Orthorhombic W3GeSi5 from first principles

The starting structure is that of WSi2 (I4/mmm), with 1/6 of the Si replaced by Ge in one ordered arrangement.

The geometry is from PBEsol (420 eV cutoff) under symmetry constraints. Values from the machine-learned potential MACE-MPA-0 follow a separate relaxation.

Computing times, on virtual CPUs of a shared Intel Xeon (Granite Rapids) server
Method | k-points | One run
PBEsol | 8×8×8 | 1.8 min on 1 CPU
r2SCAN+SOC | 8×8×8 | 7 min on 2 CPUs
MACE-MPA-0 | n/a | under 1 s on 1 CPU
One run is the wall time to compute the 9-atom cell from scratch, at fixed geometry with those k-points, plus any analysis of its bands, orbitals and charges, which differs between methods.

The density of states is a broadened average over interpolated bands, and can be 20% or more from the value at the Fermi level itself. The orbitals' densities at the program's own Fermi level add up to more than the PBEsol density of states. Two such values in three are over 10% too low, and some by half.

data_W3GeSi5
_symmetry_space_group_name_H-M 'Fmm2'
_symmetry_Int_Tables_number 42
_cell_length_a 4.555
_cell_length_b 13.665
_cell_length_c 7.875
_cell_angle_alpha 90
_cell_angle_beta 90
_cell_angle_gamma 90
loop_
_atom_site_label
_atom_site_fract_x
_atom_site_fract_y
_atom_site_fract_z
Si1 0 0.1687 0.498
Si2 0 0.1663 0.1689
Si3 0 0 0.9978
Ge1 0 0 0.6659
W1 0 0.3323 0.3351
W2 0 0 0.3324

Property | PBEsol | MACE-MPA-0
Formation energy (eV/atom) | −0.366 | −0.283
Volume per atom (Å³) | 13.62 | 13.77
Bulk modulus (GPa) | n/a | 288
Density of states at E_F (states/eV per atom) | 0.10 | n/a

It has no band gap in PBEsol, and the states at the Fermi level are mainly W d.

At 0 K, MACE-MPA-0 finds no imaginary vibration in a supercell of 72 atoms.